Relaxed structures: InYAl2N4

The amount of O in strained InYAl2N4 was varied, by putting it in place of one N atom (next to 3 In and 1 Y) in cells of 32 and 8 atoms. In each cell the atoms and the lattice normal to the strained plane relaxed.

O substituting for N (next to 3 In and 1 Y) in InYAl2N4 (P3m1), under +3% of biaxial strain in the (0001) plane (on the ordered crystal's own axes), 6.25% O, relaxed in PBEsol (VASP):
{"group": "P3m1", "cell": {"a": 6.943, "c": 10.662}, "sites": [["Al", "1a", 0, 0, 0.0168], ["Al", "1c", "2/3", "1/3", 0.2317], ["Al", "3d", 0.167, 0.334, 0.2312], ["Al", "3d", 0.5008, 0.0016, 0.0166], ["In", "1c", "2/3", "1/3", 0.7667], ["In", "3d", 0.1693, 0.3386, 0.7675], ["N", "1a", 0, 0, 0.193], ["N", "1c", "2/3", "1/3", 0.4065], ["N", "1c", "2/3", "1/3", 0.9753], ["N", "3d", 0.0002, 0.5001, 0.1925], ["N", "3d", 0.1664, 0.3327, 0.9747], ["N", "3d", 0.1666, 0.3333, 0.4061], ["N", "3d", 0.5004, 0.0007, 0.6946], ["O", "1a", 0, 0, 0.6896], ["Y", "1a", 0, 0, 0.4756], ["Y", "3d", 0.5, 0.0001, 0.4783]]}

O substituting for N (next to 3 In and 1 Y) in InYAl2N4 (P3m1), under +3% of biaxial strain in the (0001) plane (on the ordered crystal's own axes), 25% O, relaxed in PBEsol (VASP):
8
Lattice="3.4716 0 0 -1.7358 3.0065 0 0 0 10.8146" pbc="T T T"
Al 0 2.004 0.245
N 0 2.004 2.123
Al 1.736 1.002 2.486
N 1.736 1.002 4.359
Y 0 2.004 5.089
O 0 2.004 7.351
In 1.736 1.002 8.354
N 1.736 1.002 10.656
